Computed properties of Ga5SbSe2Te7 (P3m1)

This crystal was built from Bi5SbSe2Te7 (P3m1; itself made from Bi2Te3 by substitution) by replacing Bi by Ga.

r2SCAN+D3(BJ): meta-GGA DFT (our DFT code), gave the structure
rVV10: plane-wave DFT (our DFT code), relaxed for itself
LDA: plane-wave DFT (GPAW), at the r2SCAN+D3(BJ) geometry

Computing times, on virtual CPUs of a shared Intel Xeon (Granite Rapids) server
Method | k-points | One run
r2SCAN+D3(BJ) (our DFT code) | 9×9×1 | 2.5 min on 2 CPUs
r2SCAN+D3(BJ) (VASP) | 9×9×1 | not given
rVV10 (our DFT code) | 9×9×1 | 3.2 min on 1 CPU
LDA (GPAW) | 9×9×1 | not given
r2SCAN+rVV10 (our DFT code) | 9×9×1 | 72 s on 2 CPUs
HSEsol (VASP) | 5×5×1 | not given
One run is the wall time to compute the 15-atom cell from scratch, at fixed geometry with those k-points, plus any analysis of its bands, orbitals and charges, which differs between methods.

A machine-learned potential finds that this structure, once disturbed, distorts and gains at least 35 meV per atom. The density of states is a broadened average over interpolated bands, and can be 20% or more from the value at the Fermi level itself.

Trigonal, P3m1 (No. 156), with a = 3.970 Å, c = 29.333 Å
Se 1a (0, 0, 0.0041), 1c (2/3, 1/3, 0.1009)
Sb 1b (1/3, 2/3, 0.2609)
Te 1a (0, 0, 0.7850), 1a (0, 0, 0.1987), 1c (2/3, 1/3, 0.3325), 1c (2/3, 1/3, 0.5587), 1b (1/3, 2/3, 0.4449), 1b (1/3, 2/3, 0.6717), 1b (1/3, 2/3, 0.8971)
Ga 1a (0, 0, 0.6076), 1a (0, 0, 0.3972), 1c (2/3, 1/3, 0.9441), 1c (2/3, 1/3, 0.7366), 1b (1/3, 2/3, 0.0599)

Property | r2SCAN+D3(BJ) | rVV10 | LDA
Formation energy (eV/atom) | −0.241 | −0.172 | n/a
Volume per atom (Å³) | 26.69 | 27.89 | n/a
Density of states within 0.4 eV of E_F (states/eV per atom) | 0.32 | 0.45 | 0.40

It has no band gap in r2SCAN+D3(BJ), and the states at the Fermi level are mainly Te p.